Orthorhombic Mn3Ga2Al from first principles

The starting structure is a calculated one from the Alexandria database (agm005820900).

How was it computed?
The geometry is from r2SCAN (our DFT code, 500 eV cutoff) under symmetry constraints. Values from the hybrid HSE06 (our DFT code) and PBEsol (our DFT code) follow a separate relaxation.

Computing times, on virtual CPUs of a shared AMD EPYC server
Method | k-points | One run
r2SCAN (our DFT code) | 10×10×10 | 2.5 min on 1 CPU
PBEsol (our DFT code) | 10×10×10 | 73 s on 1 CPU
mBEEF (VASP) | 10×10×10 | not given
r2SCAN+rVV10 (our DFT code) | 10×10×10 | 76 s on 1 CPU
HSE06 (our DFT code) | 8×8×8 | 59 s on 12 CPUs
PBEsol+DMFT (w2dynamics) | 10×10×10 | not given
One run is the wall time to compute the 6-atom cell from scratch, at fixed geometry with those k-points, plus any analysis of its bands, orbitals and charges, which differs between methods. DMFT's k-points and times are for primitive cells, which can have fewer atoms, and one run covers its bands and all the iterations of its loop.

r2SCAN tends to overstate a metal's moments. The formation energy's elemental references include antiferromagnetic fcc Mn. HSE06 tends to make a metal's bands too wide and its moments too large, so a GGA is often nearer to measurement. Bulk Mn3Ga2Al was computed with parallel spins. At its relaxed geometry under PBEsol, the lower of two antiparallel starts ends about 45 meV per magnetic atom higher, and no other order was tried. That test may not hold for r2SCAN, which finds much larger moments.

What does the calculation predict?
Formation energy (eV/atom): r2SCAN gives −0.255, PBEsol gives −0.179
Spin moment per atom (μB): r2SCAN gives 1.40, HSE06 gives 2.04, PBEsol gives 1.18
Volume per atom (Å³): r2SCAN gives 13.45, PBEsol gives 12.74
Bulk modulus (GPa): PBEsol gives 151

It has no band gap in r2SCAN, and the states at the Fermi level are mainly Mn d. It has none in HSE06 either. The hybrid HISS in our DFT code has no result, as its electronic state failed the program's own checks. Dynamical mean-field theory (PBEsol+DMFT in w2dynamics; U = 6 eV and J = 0.76 eV on Mn d) describes the paramagnet at 600 K. Such results depend on U and J. The paramagnet is a bad metal, in which d electrons of Mn scatter too strongly to form quasiparticles, so it has no mass enhancement. It has unscreened d moments of up to 2.7 μB.

What is known of its stability?
At 0 K, r2SCAN finds no imaginary vibration at the zone centre.

Where are the atoms?
The crystal is orthorhombic (Cmmm). Its primitive cell in fractional coordinates:
a, b, c = 6.012, 6.012, 3.727 Å; α, β, γ = 90°, 90°, 143.18°
Al 0.5 0.5 0.5
Mn 0 0 0
Mn 0.6667 0.3333 0
Mn 0.3333 0.6667 0
Ga 0.8347 0.1653 0.5
Ga 0.1653 0.8347 0.5